Trigonal Fe2Ta5NbS12 from first principles

This crystal was modelled from CoTa3S6 (P6322) by replacing 16.7% of the Ta by Nb in an ordered pattern, then replacing Co by Fe.

We optimised the atoms and lattice with plane-wave PBEsol in VASP, keeping the symmetry. We then ran r2SCAN (VASP) on the result. For comparison we relaxed it with the machine-learned potential MACE-MPA-0.

Computing times, on virtual CPUs of a shared server
Method | k-points | One run
PBEsol (VASP) | 7×7×3 | 3.6 min on 16 CPUs
r2SCAN (VASP) | 7×7×3 | 11 min on 16 CPUs
MACE-MPA-0 | n/a | under 1 s on 1 CPU
One run is the wall time to compute the 20-atom cell from scratch, at fixed geometry with those k-points, plus any analysis of its bands, orbitals and charges, which differs between methods.

The density of states is a broadened average over interpolated bands, and can be 20% or more from the value at the Fermi level itself. The formation energy's elemental references include the S8 molecule. Bulk Fe2Ta5NbS12 was computed with parallel spins. At its relaxed geometry under PBEsol, one antiparallel start ends within 15 meV per magnetic atom, so the true order is left open.

Property | PBEsol | MACE-MPA-0 | r2SCAN
Formation energy (eV/atom) | −1.125 | −1.007 | n/a
Spin moment per atom (μB) | 0.06 | n/a | 0.10
Volume per atom (Å³) | 15.91 | 16.87 | n/a
Bulk modulus (GPa) | n/a | 111 | n/a
Density of states within 0.4 eV of E_F (states/eV per atom) | 0.37 | n/a | 0.23

It has no band gap in PBEsol, and the states at the Fermi level are mainly Fe d and Ta d.

At 0 K, MACE-MPA-0 finds no imaginary vibration in a supercell of 80 atoms.

data_Fe2Ta5NbS12
_symmetry_space_group_name_H-M 'P321'
_symmetry_Int_Tables_number 150
_cell_length_a 5.667
_cell_length_b 5.667
_cell_length_c 11.443
_cell_angle_alpha 90
_cell_angle_beta 90
_cell_angle_gamma 120
loop_
_atom_site_label
_atom_site_fract_x
_atom_site_fract_y
_atom_site_fract_z
S1 0.3323 0.3366 0.3624
S2 0.0033 0.3351 0.1377
Fe1 0.3333 0.6667 0.25
Nb1 0 0 0.5
Ta1 0 0 0
Ta2 0.6667 0.3333 0.0038
Ta3 0.6667 0.3333 0.4962